Crystal record: AuAlSe2 (P-3m1)

This crystal was built from AuAlTe2 (P-3m1; itself made from NiTe by substitution) by replacing Te by Se.

The geometry is from r2SCAN (VASP, 450 eV cutoff) under symmetry constraints. Values from PBEsol (Quantum ESPRESSO), the machine-learned potential MACE-MPA-0 and LAK (VASP) follow a separate relaxation.

Computing times, on virtual CPUs of a shared Intel Xeon server
Method | k-points | One run
r2SCAN (VASP) | 11×11×5 | not given
PBEsol (Quantum ESPRESSO) | 11×11×5 | 78 s on 1 CPU
LAK (VASP) | 11×11×5 | not given
MACE-MPA-0 | n/a | under 1 s on 1 CPU
One run is the wall time to compute the 4-atom cell from scratch, at fixed geometry with those k-points, plus any analysis of its bands, orbitals and charges, which differs between methods.

A machine-learned potential finds that this structure, once disturbed, distorts and gains at least 253 meV per atom. The Fermi velocity is from interpolated bands, which at times puts it 10 to 20% too low. The density of states is a broadened average over interpolated bands, and can be 20% or more from the value at the Fermi level itself.

data_AuAlSe2
_symmetry_space_group_name_H-M 'P-3m1'
_symmetry_Int_Tables_number 164
_cell_length_a 3.711
_cell_length_b 3.711
_cell_length_c 6.759
_cell_angle_alpha 90
_cell_angle_beta 90
_cell_angle_gamma 120
loop_
_atom_site_label
_atom_site_fract_x
_atom_site_fract_y
_atom_site_fract_z
Al1 0 0 0
Se1 0.3333 0.6667 0.2135
Au1 0 0 0.5

Band gap (eV): r2SCAN gives 0.00, PBEsol gives 0.00, LAK gives 0.28
Formation energy (eV/atom): r2SCAN gives −0.336, PBEsol gives −0.274, MACE-MPA-0 gives −0.270, LAK gives −0.284
Volume per atom (Å³): r2SCAN gives 20.15, PBEsol gives 19.58, MACE-MPA-0 gives 20.67, LAK gives 21.34
Density of states at E_F (states/eV per atom): r2SCAN gives 0.25, PBEsol gives 0.33
Highest phonon at Γ (cm⁻¹): r2SCAN gives 321, PBEsol gives 299, MACE-MPA-0 gives 265
Mean Fermi velocity (10⁵ m/s): r2SCAN gives 3.0, PBEsol gives 3.9

It has no band gap in r2SCAN, and the states at the Fermi level are mainly Se p and Au d.

At 0 K, r2SCAN finds it unstable, with imaginary vibration at the zone centre (down to 55i cm⁻¹), though local-orbital PBEsol in the program CP2K finds no imaginary vibration at the zone centre.